Relaxed structures: GaBN2

In GaBN2, every Ga atom was replaced by Al, Sc or In. Each began in the structure of GaBN2, and the atoms and the lattice relaxed within its symmetry.

GaBN2 (R3m), relaxed in PBEsol (VASP):
{"group": "R3m", "cell": {"a": 2.881, "c": 14.287}, "sites": [["B", "3a", 0, 0, 0.9953], ["Ga", "3a", 0, 0, 0.4994], ["N", "3a", 0, 0, 0.3648], ["N", "3a", 0, 0, 0.8905]]}

ScBN2 (R3m), held on the lattice of GaBN2, relaxed in PBEsol (VASP):
{"group": "R3m", "cell": {"a": 2.881, "c": 14.287}, "sites": [["B", "3a", 0, 0, 0.0029], ["N", "3a", 0, 0, 0.1044], ["N", "3a", 0, 0, 0.6402], ["Sc", "3a", 0, 0, 0.5026]]}
